Relaxed structures: In3Ga5As8

One point defect at a time was put into In3Ga5As8: As vacancy (site 7 of 8); As vacancy (site 8 of 8); In vacancy (site 3 of 3). The perfect cell has 32 atoms. Its lattice was held, and the atoms relaxed.

In3Ga5As8 (P1), relaxed in r2SCAN:
32
Lattice="-6.8314 2.0585 -0.006 0.0004 8.2353 -0.0002 2.4722 4.1181 -14.1029" pbc="T T T"
As -3.837 8.235 -12.941
As -3.837 12.353 -12.941
In -1.3 8.236 -12.306
In -1.299 12.353 -12.306
As -0.696 6.177 -10.835
As -0.696 10.294 -10.835
In -4.929 8.236 -10.523
In -4.929 12.353 -10.524
As -4.242 6.176 -9.057
As -4.242 10.294 -9.057
Ga -1.817 6.177 -8.673
Ga -1.817 10.294 -8.673
As -1.168 4.118 -7.452
As -1.168 8.235 -7.452
Ga -5.559 6.177 -6.969
Ga -5.559 10.294 -6.969
As -4.936 4.117 -5.709
As -4.935 8.235 -5.709
Ga -2.466 4.118 -5.361
Ga -2.466 8.235 -5.362
As -1.831 2.058 -4.145
As -1.83 6.176 -4.145
Ga 0.576 2.059 -3.601
Ga 0.576 6.177 -3.601
As -5.741 6.176 -2.309
As -5.741 10.294 -2.309
In -3.143 2.059 -1.871
In -3.143 6.177 -1.871
As -2.436 4.118 -0.448
As -2.436 8.235 -0.448
Ga -0.032 4.118 -0.101
Ga -0.032 8.235 -0.101

In3Ga5As8 (P1), relaxed in PBEsol:
32
Lattice="-6.8183 2.0545 -0.0038 0.0007 8.2205 -0.0003 2.4721 4.111 -14.0689" pbc="T T T"
As -3.825 8.22 -12.905
As -3.824 12.33 -12.905
In -1.293 8.221 -12.277
In -1.293 12.332 -12.277
As -0.689 6.166 -10.809
As -0.689 10.276 -10.809
In -4.915 8.221 -10.499
In -4.915 12.331 -10.499
As -4.233 6.165 -9.035
As -4.233 10.275 -9.035
Ga -1.812 6.166 -8.65
Ga -1.812 10.276 -8.651
As -1.165 4.11 -7.432
As -1.165 8.22 -7.432
Ga -5.55 6.165 -6.95
Ga -5.55 10.276 -6.95
As -4.925 4.11 -5.694
As -4.925 8.22 -5.694
Ga -2.464 4.11 -5.346
Ga -2.463 8.22 -5.346
As -1.826 2.055 -4.133
As -1.825 6.165 -4.133
Ga 0.578 2.056 -3.592
Ga 0.578 6.166 -3.592
As -5.726 6.165 -2.301
As -5.726 10.275 -2.301
In -3.137 2.055 -1.867
In -3.136 6.166 -1.867
As -2.43 4.11 -0.446
As -2.43 8.22 -0.446
Ga -0.027 4.11 -0.099
Ga -0.027 8.22 -0.1

A neutral As vacancy (site 7 of 8) in In3Ga5As8 (P1), 32-atom cell, relaxed in r2SCAN:
31
Lattice="-6.8314 2.0585 -0.006 0.0004 8.2353 -0.0002 2.4722 4.1181 -14.1029" pbc="T T T"
As -3.842 8.312 -12.961
As -3.839 12.369 -12.892
In -1.293 8.261 -12.331
In -1.28 12.351 -12.303
As -0.689 6.189 -10.848
As -0.654 10.287 -10.825
In -4.919 8.246 -10.504
In -4.885 12.182 -10.417
As -4.181 6.127 -9.063
As -4.244 10.137 -8.805
Ga -1.775 10.142 -8.666
Ga -1.727 6.193 -8.636
As -1.197 4.061 -7.459
As -0.976 8.169 -7.368
Ga 1.164 3.564 -7.217
Ga -5.268 9.745 -6.388
As -4.908 3.96 -5.638
Ga -2.67 8.453 -5.585
Ga -2.451 4.197 -5.314
As -1.999 6.384 -4.28
As -1.84 2.122 -4.158
Ga 0.471 6.485 -3.868
Ga 0.562 2.188 -3.567
As -5.796 6.411 -2.464
As -5.765 10.404 -2.304
In -3.156 2.117 -1.888
In -3.195 6.263 -1.936
As -2.457 4.202 -0.501
As -2.447 8.281 -0.462
Ga -0.04 4.219 -0.178
Ga -0.048 0.037 -0.062

A neutral As vacancy (site 7 of 8) in In3Ga5As8 (P1), 32-atom cell, relaxed in PBEsol:
31
Lattice="-6.8183 2.0545 -0.0038 0.0007 8.2205 -0.0003 2.4721 4.111 -14.0689" pbc="T T T"
As -3.828 8.302 -12.932
As -3.831 12.343 -12.845
In -1.283 8.25 -12.301
In -1.274 12.329 -12.272
As -0.679 6.18 -10.827
As -0.645 10.271 -10.795
In -4.901 8.24 -10.479
In -4.87 12.155 -10.37
As -4.161 6.124 -9.045
As -4.242 10.111 -8.753
Ga -1.712 6.189 -8.611
Ga -1.765 10.118 -8.635
As -1.2 4.053 -7.442
As -0.947 8.154 -7.336
Ga 1.162 3.557 -7.203
Ga -5.254 9.7 -6.348
As -4.898 3.934 -5.628
Ga -2.693 8.445 -5.59
Ga -2.449 4.192 -5.296
As -1.999 6.387 -4.283
As -1.84 2.111 -4.152
Ga 0.474 6.479 -3.875
Ga 0.563 2.186 -3.561
As -5.786 6.411 -2.47
As -5.754 10.385 -2.297
In -3.151 2.114 -1.886
In -3.188 6.252 -1.939
As -2.453 4.197 -0.504
As -2.445 8.265 -0.463
Ga -0.034 4.215 -0.183
Ga -0.047 0.033 -0.055

A neutral As vacancy (site 8 of 8) in In3Ga5As8 (P1), 32-atom cell, relaxed in r2SCAN:
31
Lattice="-6.8314 2.0585 -0.006 0.0004 8.2353 -0.0002 2.4722 4.1181 -14.1029" pbc="T T T"
Ga -4.329 10.216 -14.098
As -3.805 12.363 -12.922
As -3.783 8.138 -12.767
In -1.176 8.14 -12.286
In -1.262 12.418 -12.272
As -0.381 6.133 -10.787
As -0.752 10.298 -10.841
In 1.837 10.318 -10.523
In -4.539 7.537 -10.139
As -4.294 10.178 -9.144
Ga -1.969 6.408 -8.943
Ga -1.895 10.363 -8.677
As -1.372 4.293 -7.592
As -1.209 8.305 -7.492
Ga -5.591 10.319 -7.057
Ga 1.002 4.2 -6.888
As -5 4.175 -5.805
As -4.959 8.273 -5.748
Ga -2.516 4.19 -5.406
Ga -2.471 8.258 -5.395
As -1.875 2.11 -4.193
As -1.842 6.208 -4.152
Ga 0.538 2.091 -3.629
Ga 0.563 6.17 -3.58
As -5.724 6.159 -2.272
As -5.735 10.319 -2.333
In -3.133 2.076 -1.875
In -3.114 6.186 -1.85
As -2.366 4.117 -0.45
As -2.415 8.255 -0.445
Ga 0.002 8.256 -0.084

A neutral As vacancy (site 8 of 8) in In3Ga5As8 (P1), 32-atom cell, relaxed in PBEsol:
31
Lattice="-6.8183 2.0545 -0.0038 0.0007 8.2205 -0.0003 2.4721 4.111 -14.0689" pbc="T T T"
Ga -4.311 10.196 -14.043
As -3.793 12.346 -12.878
As -3.772 8.122 -12.708
In -1.16 8.127 -12.249
In -1.252 12.403 -12.239
As -0.35 6.123 -10.759
As -0.748 10.282 -10.81
In 1.839 10.325 -10.477
In -4.513 7.506 -10.088
As -4.296 10.151 -9.134
Ga -1.967 6.392 -8.936
Ga -1.903 10.343 -8.652
As -1.378 4.291 -7.584
As -1.211 8.284 -7.48
Ga -5.58 10.295 -7.041
Ga 1.013 4.196 -6.918
As -4.995 4.169 -5.802
As -4.951 8.254 -5.738
Ga -2.515 4.182 -5.397
Ga -2.471 8.241 -5.383
As -1.874 2.106 -4.185
As -1.84 6.195 -4.14
Ga 0.538 2.092 -3.626
Ga 0.563 6.151 -3.572
As -5.714 6.147 -2.254
As -5.723 10.3 -2.331
In -3.126 2.073 -1.87
In -3.108 6.177 -1.844
As -2.358 4.11 -0.445
As -2.406 8.242 -0.441
Ga 0.011 0.025 -0.081

A neutral In vacancy (site 3 of 3) in In3Ga5As8 (P1), 32-atom cell, relaxed in r2SCAN:
31
Lattice="-6.8314 2.0585 -0.006 0.0004 8.2353 -0.0002 2.4722 4.1181 -14.1029" pbc="T T T"
As -3.9 8.269 -13.003
As -3.834 12.352 -12.96
In -1.288 8.299 -12.501
In -1.252 12.338 -12.426
As -0.707 6.22 -10.934
As -0.723 10.291 -10.843
In -4.933 8.245 -10.554
In -4.941 12.346 -10.547
As -4.253 6.18 -9.066
As -4.254 10.291 -9.04
Ga -1.812 6.18 -8.71
Ga -1.828 10.282 -8.628
As -1.166 4.139 -7.415
As -1.175 8.2 -7.388
Ga -5.544 6.17 -6.942
Ga -5.55 10.276 -6.926
As -4.931 4.108 -5.671
As -4.937 8.216 -5.65
Ga -2.47 4.136 -5.258
Ga -2.46 8.165 -5.219
As -1.807 2.048 -4.101
As -1.869 6.126 -3.896
Ga 0.613 2.1 -3.517
Ga 0.599 6.094 -3.491
As -5.714 10.281 -2.29
As -5.499 6.151 -2.234
In -3.116 2.075 -1.782
As -2.506 4.46 -0.746
As -2.494 7.99 -0.647
Ga -0.094 4.162 -0.215
Ga -0.123 8.222 -0.131

A neutral In vacancy (site 3 of 3) in In3Ga5As8 (P1), 32-atom cell, relaxed in PBEsol:
31
Lattice="-6.8183 2.0545 -0.0038 0.0007 8.2205 -0.0003 2.4721 4.111 -14.0689" pbc="T T T"
As -3.914 8.261 -12.995
As -3.825 12.329 -12.934
In -1.292 8.297 -12.523
In -1.238 12.315 -12.42
As -0.707 6.223 -10.939
As -0.726 10.266 -10.829
In -4.925 8.235 -10.541
In -4.935 12.322 -10.53
As -4.246 6.171 -9.049
As -4.245 10.272 -9.016
Ga -1.804 6.171 -8.702
Ga -1.821 10.256 -8.598
As -1.161 4.134 -7.391
As -1.172 8.176 -7.347
Ga -5.529 6.158 -6.919
Ga -5.535 10.252 -6.898
As -4.906 4.099 -5.646
As -4.917 8.196 -5.615
Ga -2.447 4.143 -5.222
Ga -2.442 8.121 -5.165
As -1.788 2.042 -4.07
As -1.897 6.095 -3.765
Ga -6.189 4.159 -3.496
Ga 0.596 6.067 -3.468
As -5.688 10.257 -2.277
As -5.411 6.139 -2.203
In -3.093 2.079 -1.746
As -2.522 4.553 -0.825
As -2.517 7.906 -0.693
Ga -0.113 4.169 -0.244
Ga -0.146 8.202 -0.142
